Relaxed structures: SnS

Biaxial strain was applied to SnS in the (010) plane. Positive strain is tensile. The atoms and the rest of the lattice relaxed, so that the only stress is the imposed one.

SnS (Pnma), relaxed in vdW-DF-cx (VASP) (doubtful: it relaxed to a cell whose proportions differ from the given one's by over 8%):
{"group": "Pnma", "cell": {"a": 11.168, "b": 4.008, "c": 4.207}, "sites": [["S", "4c", 0.1465, 0.75, 0.5245], ["Sn", "4c", 0.119, 0.25, 0.1003]]}

SnS (Pnma), -2.4% biaxial strain in the (010) plane, relaxed in r2SCAN (our DFT code):
{"group": "Pnma", "cell": {"a": 11.075, "b": 4.01, "c": 4.445}, "sites": [["S", "4c", 0.1495, 0.75, 0.5116], ["Sn", "4c", 0.1179, 0.25, 0.13]]}

SnS (Pnma), -2.4% biaxial strain in the (010) plane, relaxed in vdW-DF-cx (VASP) (doubtful: it relaxed to a cell whose proportions differ from the given one's by over 8%):
{"group": "Pnma", "cell": {"a": 10.895, "b": 4.076, "c": 4.109}, "sites": [["S", "4c", 0.1438, 0.75, 0.5193], ["Sn", "4c", 0.1177, 0.25, 0.0891]]}

SnS (Pnma), -1.2% biaxial strain in the (010) plane, relaxed in r2SCAN (our DFT code):
{"group": "Pnma", "cell": {"a": 11.212, "b": 3.981, "c": 4.5}, "sites": [["S", "4c", 0.1507, 0.75, 0.512], ["Sn", "4c", 0.1194, 0.25, 0.1328]]}

SnS (Pnma), -1.2% biaxial strain in the (010) plane, relaxed in PBEsol (our DFT code) (doubtful: it relaxed to a cell whose proportions differ from the given one's by over 8%):
{"group": "Pnma", "cell": {"a": 10.974, "b": 4.016, "c": 4.185}, "sites": [["S", "4c", 0.1454, 0.75, 0.5228], ["Sn", "4c", 0.1178, 0.25, 0.1055]]}

SnS (Pnma), -1.2% biaxial strain in the (010) plane, relaxed in vdW-DF-cx (VASP) (doubtful: it relaxed to a cell whose proportions differ from the given one's by over 8%):
{"group": "Pnma", "cell": {"a": 11.029, "b": 4.041, "c": 4.16}, "sites": [["S", "4c", 0.1451, 0.75, 0.5219], ["Sn", "4c", 0.1183, 0.25, 0.0948]]}

SnS (Pnma), +1.2% biaxial strain in the (010) plane, relaxed in r2SCAN (our DFT code):
{"group": "Pnma", "cell": {"a": 11.484, "b": 3.93, "c": 4.609}, "sites": [["S", "4c", 0.1534, 0.75, 0.5125], ["Sn", "4c", 0.1225, 0.25, 0.1388]]}

SnS (Pnma), +1.2% biaxial strain in the (010) plane, relaxed in PBEsol (our DFT code) (doubtful: it relaxed to a cell whose proportions differ from the given one's by over 8%):
{"group": "Pnma", "cell": {"a": 11.241, "b": 3.955, "c": 4.287}, "sites": [["S", "4c", 0.1481, 0.75, 0.5266], ["Sn", "4c", 0.1196, 0.25, 0.1156]]}

SnS (Pnma), +1.2% biaxial strain in the (010) plane, relaxed in vdW-DF-cx (VASP) (doubtful: it relaxed to a cell whose proportions differ from the given one's by over 8%):
{"group": "Pnma", "cell": {"a": 11.297, "b": 3.977, "c": 4.261}, "sites": [["S", "4c", 0.1478, 0.75, 0.5269], ["Sn", "4c", 0.1197, 0.25, 0.1072]]}

SnS (Pnma), +2.4% biaxial strain in the (010) plane, relaxed in r2SCAN (our DFT code):
{"group": "Pnma", "cell": {"a": 11.62, "b": 3.907, "c": 4.664}, "sites": [["S", "4c", 0.1548, 0.75, 0.5125], ["Sn", "4c", 0.1241, 0.25, 0.142]]}

SnS (Pnma), +2.4% biaxial strain in the (010) plane, relaxed in PBEsol (our DFT code) (doubtful: it relaxed to a cell whose proportions differ from the given one's by over 8%):
{"group": "Pnma", "cell": {"a": 11.374, "b": 3.928, "c": 4.337}, "sites": [["S", "4c", 0.1495, 0.75, 0.5275], ["Sn", "4c", 0.1208, 0.25, 0.1197]]}

SnS (Pnma), +2.4% biaxial strain in the (010) plane, relaxed in vdW-DF-cx (VASP) (doubtful: it relaxed to a cell whose proportions differ from the given one's by over 8%):
{"group": "Pnma", "cell": {"a": 11.431, "b": 3.949, "c": 4.311}, "sites": [["S", "4c", 0.1492, 0.75, 0.5283], ["Sn", "4c", 0.1207, 0.25, 0.1124]]}

SnS (Pnma), +2.4% biaxial strain in the (010) plane, other dimensions held, relaxed in r2SCAN (our DFT code):
{"group": "Pnma", "cell": {"a": 11.62, "b": 3.955, "c": 4.664}, "sites": [["S", "4c", 0.155, 0.75, 0.5096], ["Sn", "4c", 0.1244, 0.25, 0.1413]]}

SnS (Pnma), +2.4% biaxial strain in the (010) plane, other dimensions held, relaxed in PBEsol (our DFT code) (doubtful: it relaxed to a cell whose proportions differ from the given one's by over 8%):
{"group": "Pnma", "cell": {"a": 11.374, "b": 3.984, "c": 4.337}, "sites": [["S", "4c", 0.1496, 0.75, 0.5241], ["Sn", "4c", 0.1213, 0.25, 0.1197]]}

SnS (Pnma), +2.4% biaxial strain in the (010) plane, other dimensions held, relaxed in vdW-DF-cx (VASP) (doubtful: it relaxed to a cell whose proportions differ from the given one's by over 8%):
{"group": "Pnma", "cell": {"a": 11.431, "b": 4.007, "c": 4.311}, "sites": [["S", "4c", 0.1492, 0.75, 0.5252], ["Sn", "4c", 0.1213, 0.25, 0.1124]]}
